Relaxed structures: LiTaO3

In LiTaO3 at 4 GPa, every Li atom was replaced by H, K or Cu. Each began in the structure of LiTaO3, and the atoms and the lattice relaxed at 4 GPa within its symmetry.

HTaO3 (R-3c), at 4 GPa, relaxed in PBEsol:
{"group": "R-3c", "cell": {"a": 4.624, "c": 14.167}, "sites": [["H", "6a", 0, 0, 0.25], ["O", "18e", 0, 0.3121, 0.75], ["Ta", "6b", 0, 0, 0]]}

CuTaO3 (R-3c), at 4 GPa, relaxed in PBEsol:
{"group": "R-3c", "cell": {"a": 5.138, "c": 14.091}, "sites": [["Cu", "6a", 0, 0, 0.25], ["O", "18e", 0, 0.3805, 0.75], ["Ta", "6b", 0, 0, 0]]}
